Relaxed structures: MgGeO3

Films of MgGeO3 with (100) faces were cut to different thicknesses. Each has the bulk's composition, and bare surfaces. Indices refer to the conventional cell of the ordered crystal (C2/m). The in-plane lattice was held at the bulk's, and all atoms relaxed.

The (100) surface of MgGeO3 (C2/m), 5.3 Å film, relaxed in PBEsol (VASP):
10
Lattice="2.9487 0 0 0 6.4551 0 0 0 17.2922" pbc="T T F"
O 1.474 2.148 6.647
O 1.474 4.617 6.647
Ge 0 3.382 7.024
Mg 1.474 0.155 7.348
O 0 0.155 8.514
O 0 3.383 8.779
Mg 1.474 3.383 9.944
Ge 0 0.155 10.269
O 1.474 1.389 10.645
O 1.474 5.376 10.645

The (100) surface of MgGeO3 (C2/m), 10.7 Å film, relaxed in PBEsol (VASP):
20
Lattice="2.9487 0 0 0 6.4551 0 0 0 22.6193" pbc="T T F"
O 1.474 4.643 6.575
O 1.474 2.162 6.653
Ge 0 3.42 6.991
Mg 1.474 0.162 7.338
O 0 0.087 8.529
O 0 3.492 8.733
Mg 1.474 3.513 9.924
Ge 0 0.202 10.278
O 1.474 1.492 10.395
O 1.474 5.414 10.728
O 0 3.12 11.892
O 0 0.587 12.224
Ge 1.474 1.877 12.342
Mg 0 5.02 12.696
O 1.474 5.042 13.886
O 1.474 1.992 14.09
Mg 0 1.917 15.281
Ge 1.474 5.114 15.629
O 0 3.891 16.044
O 0 6.371 15.966

The (100) surface of MgGeO3 (C2/m), 16.0 Å film, relaxed in PBEsol (VASP):
30
Lattice="2.9487 0 0 0 6.4551 0 0 0 27.9465" pbc="T T F"
O 1.474 4.648 6.569
O 1.474 2.167 6.651
Ge 0 3.425 6.987
Mg 1.474 0.165 7.333
O 0 0.088 8.526
O 0 3.501 8.729
Mg 1.474 3.526 9.922
Ge 0 0.213 10.274
O 1.474 1.498 10.384
O 1.474 5.426 10.734
O 0 3.146 11.842
O 0 0.604 12.223
Ge 1.474 1.903 12.321
Mg 0 5.031 12.676
O 1.474 5.001 13.894
O 1.474 2.074 14.052
Mg 0 2.044 15.271
Ge 1.474 5.172 15.626
O 0 0.016 15.723
O 0 3.929 16.104
O 1.474 1.649 17.212
O 1.474 5.577 17.563
Ge 0 0.407 17.673
Mg 1.474 3.549 18.025
O 0 3.574 19.218
O 0 0.532 19.42
Mg 1.474 0.455 20.613
Ge 0 3.65 20.959
O 1.474 4.909 21.296
O 1.474 2.427 21.377

The (100) surface of MgGeO3 (C2/m), 21.3 Å film, relaxed in PBEsol (VASP):
40
Lattice="2.9487 0 0 0 6.4551 0 0 0 33.2736" pbc="T T F"
O 1.474 2.18 6.643
O 1.474 4.661 6.561
Ge 0 3.437 6.978
Mg 1.474 0.179 7.324
O 0 0.101 8.517
O 0 3.513 8.72
Mg 1.474 3.536 9.912
Ge 0 0.222 10.264
O 1.474 1.508 10.375
O 1.474 5.436 10.724
O 0 3.155 11.834
O 0 0.612 12.213
Ge 1.474 1.912 12.311
Mg 0 5.04 12.67
O 1.474 5.01 13.891
O 1.474 2.082 14.042
Mg 0 2.059 15.264
Ge 1.474 5.184 15.622
O 0 0.025 15.714
O 0 3.942 16.107
O 1.474 1.674 17.166
O 1.474 5.591 17.56
Ge 0 0.433 17.652
Mg 1.474 3.558 18.01
O 0 3.534 19.232
O 0 0.606 19.382
Mg 1.474 0.577 20.604
Ge 0 3.704 20.963
O 1.474 5.005 21.06
O 1.474 2.461 21.439
O 0 0.18 22.549
O 0 4.108 22.898
Ge 1.474 5.394 23.01
Mg 0 2.08 23.361
O 1.474 2.103 24.554
O 1.474 5.515 24.757
Mg 0 5.438 25.95
Ge 1.474 2.179 26.295
O 0 3.437 26.631
O 0 0.956 26.712
